Relaxed structures: Zr2TiC3

In Zr2TiC3, every Ti atom was replaced by Hf or Ta. Each began in the structure of Zr2TiC3, and the atoms and the lattice relaxed within its symmetry.

Zr2TiC3 (P-3m1), relaxed in PBE (VASP):
{"group": "P-3m1", "cell": {"a": 3.255, "c": 7.93}, "sites": [["C", "1a", 0, 0, 0], ["C", "2d", "1/3", "2/3", 0.6532], ["Ti", "1b", 0, 0, 0.5], ["Zr", "2d", "1/3", "2/3", 0.1736]]}

Zr2TiC3 (P-3m1), relaxed in LDA (GPAW):
{"group": "P-3m1", "cell": {"a": 3.2, "c": 7.798}, "sites": [["C", "1a", 0, 0, 0], ["C", "2d", "1/3", "2/3", 0.6531], ["Ti", "1b", 0, 0, 0.5], ["Zr", "2d", "1/3", "2/3", 0.1737]]}

Zr2TaC3 (P-3m1), relaxed in PBE (VASP):
{"group": "P-3m1", "cell": {"a": 3.268, "c": 8.03}, "sites": [["C", "1a", 0, 0, 0], ["C", "2d", "1/3", "2/3", 0.6553], ["Ta", "1b", 0, 0, 0.5], ["Zr", "2d", "1/3", "2/3", 0.1696]]}

Zr2TaC3 (P-3m1), relaxed in LDA (GPAW):
{"group": "P-3m1", "cell": {"a": 3.216, "c": 7.901}, "sites": [["C", "1a", 0, 0, 0], ["C", "2d", "1/3", "2/3", 0.6555], ["Ta", "1b", 0, 0, 0.5], ["Zr", "2d", "1/3", "2/3", 0.1697]]}

Zr2HfC3 (P-3m1), held on the lattice of Zr2TiC3, relaxed in PBE (VASP):
{"group": "P-3m1", "cell": {"a": 3.255, "c": 7.93}, "sites": [["C", "1a", 0, 0, 0], ["C", "2d", "1/3", "2/3", 0.6638], ["Hf", "1b", 0, 0, 0.5], ["Zr", "2d", "1/3", "2/3", 0.1678]]}
